Relaxed structures: Au3Ag2In

Films of Au3Ag2In with (100) faces were cut to different thicknesses. Each has the bulk's composition, and bare surfaces. Indices refer to the conventional cell of the ordered crystal (Pmmn). The in-plane lattice was held at the bulk's, and all atoms relaxed.

The (100) surface of Au3Ag2In (Pmmn), 4.8 Å film, relaxed in r2SCAN:
12
Lattice="8.6694 0 0 0 5.1431 0 0 0 15.388" pbc="T T F"
In 0 0.552 6.309
Ag 2.896 0.527 6.428
Ag 5.774 0.527 6.428
Au 1.486 3.121 6.476
Au 7.183 3.121 6.476
Au 4.335 3.157 6.498
Au 0 1.986 8.89
Au 2.848 2.022 8.911
Au 5.821 2.022 8.911
Ag 1.439 4.616 8.96
Ag 7.23 4.616 8.96
In 4.335 4.591 9.079

The (100) surface of Au3Ag2In (Pmmn), 4.8 Å film, relaxed in PBEsol:
12
Lattice="8.6074 0 0 0 5.0955 0 0 0 15.388" pbc="T T F"
In 0 0.506 6.345
Ag 2.884 0.484 6.459
Ag 5.724 0.484 6.459
Au 1.471 3.064 6.518
Au 4.304 3.079 6.525
Au 7.136 3.064 6.518
Au 0 2.017 8.863
Au 2.833 2.031 8.87
Au 5.775 2.031 8.87
Ag 1.42 4.611 8.929
Ag 7.188 4.611 8.929
In 4.304 4.59 9.043

The (100) surface of Au3Ag2In (Pmmn), 7.2 Å film, relaxed in r2SCAN:
18
Lattice="8.6694 0 0 0 5.1431 0 0 0 17.7759" pbc="T T F"
In 0 0.525 6.277
Ag 2.895 0.495 6.383
Ag 5.774 0.495 6.383
Au 1.477 3.091 6.476
Au 4.335 3.102 6.485
Au 7.193 3.091 6.476
Au 0 1.979 8.888
Au 2.867 2.005 8.888
Au 5.802 2.005 8.888
Ag 1.42 4.628 8.888
In 4.335 4.635 8.888
Ag 7.249 4.628 8.888
Au 1.477 3.091 11.3
Au 4.335 3.102 11.291
Au 7.193 3.091 11.3
Ag 2.895 0.495 11.393
Ag 5.774 0.495 11.393
In 0 0.525 11.499

The (100) surface of Au3Ag2In (Pmmn), 7.2 Å film, relaxed in PBEsol:
18
Lattice="8.6074 0 0 0 5.0955 0 0 0 17.7759" pbc="T T F"
In 0 0.505 6.319
Ag 2.876 0.47 6.441
Ag 5.731 0.47 6.441
Au 1.466 3.047 6.523
Au 4.304 3.04 6.541
Au 7.141 3.047 6.523
Au 0 2.017 8.888
Au 2.839 2.023 8.888
Au 5.768 2.023 8.888
Ag 1.407 4.624 8.888
In 4.304 4.626 8.888
Ag 7.2 4.624 8.888
Au 4.304 3.04 11.235
Ag 2.876 0.47 11.335
Ag 5.731 0.47 11.335
Au 1.466 3.047 11.253
Au 7.141 3.047 11.253
In 0 0.505 11.457

The (100) surface of Au3Ag2In (Pmmn), 9.6 Å film, relaxed in r2SCAN:
24
Lattice="8.6694 0 0 0 5.1431 0 0 0 20.1639" pbc="T T F"
In 0 0.527 6.179
Ag 2.888 0.491 6.393
Ag 5.782 0.491 6.393
Au 1.455 3.083 6.464
Au 4.335 3.066 6.502
Au 7.215 3.083 6.464
Ag 1.425 4.654 8.845
Ag 7.244 4.654 8.845
Au 0 2.021 8.892
Au 2.859 2.058 8.881
Au 5.81 2.058 8.881
In 4.335 4.68 8.862
In 0 0.464 11.302
Ag 2.91 0.489 11.319
Ag 5.76 0.489 11.319
Au 1.475 3.085 11.282
Au 4.335 3.122 11.271
Au 7.194 3.085 11.282
Au 0 2.077 13.662
Au 2.88 2.06 13.7
Au 5.789 2.06 13.7
Ag 1.447 4.653 13.771
Ag 7.223 4.653 13.771
In 4.335 4.617 13.984

The (100) surface of Au3Ag2In (Pmmn), 9.6 Å film, relaxed in PBEsol:
24
Lattice="8.6074 0 0 0 5.0955 0 0 0 20.1639" pbc="T T F"
In 0 0.493 6.273
Ag 2.87 0.466 6.458
Ag 5.737 0.466 6.458
Au 1.444 3.031 6.536
Au 7.163 3.031 6.536
Au 4.304 3.012 6.551
Au 0 2.053 8.931
Au 2.835 2.055 8.893
Au 5.773 2.055 8.893
Ag 1.414 4.634 8.873
In 4.304 4.65 8.867
Ag 7.193 4.634 8.873
Au 4.304 3.042 11.233
In 0 0.446 11.297
Ag 2.89 0.461 11.291
Ag 5.718 0.461 11.291
Au 1.469 3.04 11.27
Au 7.138 3.04 11.27
Au 0 2.083 13.613
Au 2.86 2.065 13.628
Au 5.748 2.065 13.628
Ag 1.433 4.63 13.706
Ag 7.174 4.63 13.706
In 4.304 4.602 13.891
